Relaxed structures: HfSn2

The outermost plane of Sn on both faces of a (0001) film of HfSn2 was replaced by Si, Ga or Pb. The film has 15 atoms in its cell. They relaxed, at the in-plane lattice that an earlier step gave it.

A (0001) film of HfSn2, about 13 Å thick, relaxed in PBE (VASP):
15
Lattice="5.5361 0 0 -2.7681 4.7944 0 0 0 23.2573" pbc="T T F"
Sn 0.055 1.651 6.35
Sn 2.713 3.144 6.35
Hf 2.768 0 6.648
Sn 4.171 0.821 9.044
Sn -1.403 3.973 9.044
Hf 1.384 2.397 9.068
Sn 1.406 0.812 11.629
Hf -1.384 2.397 11.629
Sn 1.362 3.983 11.629
Hf 2.768 0 14.189
Sn -0.029 1.593 14.213
Sn 2.797 3.202 14.213
Hf 1.384 2.397 16.61
Sn 4.079 0.778 16.907
Sn -1.311 4.017 16.907

A (0001) film of HfSn2, about 13 Å thick, with Si for the outermost Sn, relaxed in PBE (VASP):
15
Lattice="5.5361 0 0 -2.7681 4.7944 0 0 0 23.5635" pbc="T T F"
Si -0.353 1.55 6.81
Si 3.121 3.244 6.81
Hf 2.768 0 6.883
Hf 1.384 2.397 8.778
Sn 4.201 0.824 9.247
Sn -1.433 3.971 9.247
Sn 1.436 0.829 11.782
Hf -1.384 2.397 11.782
Sn 1.332 3.965 11.782
Sn -0.046 1.568 14.316
Sn 2.814 3.227 14.316
Hf 2.768 0 14.786
Hf 1.384 2.397 16.68
Si 4.37 1.081 16.753
Si -1.602 3.714 16.753

A (0001) film of HfSn2, about 13 Å thick, with Ga for the outermost Sn, relaxed in PBE (VASP):
15
Lattice="5.5361 0 0 -2.7681 4.7944 0 0 0 23.5635" pbc="T T F"
Ga -0.208 1.564 6.761
Ga 2.976 3.231 6.761
Hf 2.768 0 6.917
Hf 1.384 2.397 9.076
Sn 4.166 0.843 9.254
Sn -1.398 3.951 9.254
Sn 1.411 0.815 11.782
Hf -1.384 2.397 11.782
Sn 1.357 3.98 11.782
Sn -0.046 1.608 14.31
Sn 2.814 3.186 14.31
Hf 2.768 0 14.487
Hf 1.384 2.397 16.646
Ga 4.286 0.962 16.803
Ga -1.518 3.832 16.803

A (0001) film of HfSn2, about 13 Å thick, with Pb for the outermost Sn, relaxed in PBE (VASP):
15
Lattice="5.5361 0 0 -2.7681 4.7944 0 0 0 23.5635" pbc="T T F"
Pb 0.038 1.634 6.329
Pb 2.73 3.16 6.329
Hf 2.768 0 6.858
Sn 4.175 0.828 9.205
Hf 1.384 2.397 9.231
Sn -1.407 3.967 9.205
Sn 1.416 0.817 11.782
Hf -1.384 2.397 11.782
Sn 1.352 3.977 11.782
Hf 2.768 0 14.332
Sn -0.036 1.593 14.358
Sn 2.804 3.202 14.358
Hf 1.384 2.397 16.705
Pb 4.102 0.784 17.234
Pb -1.334 4.01 17.234
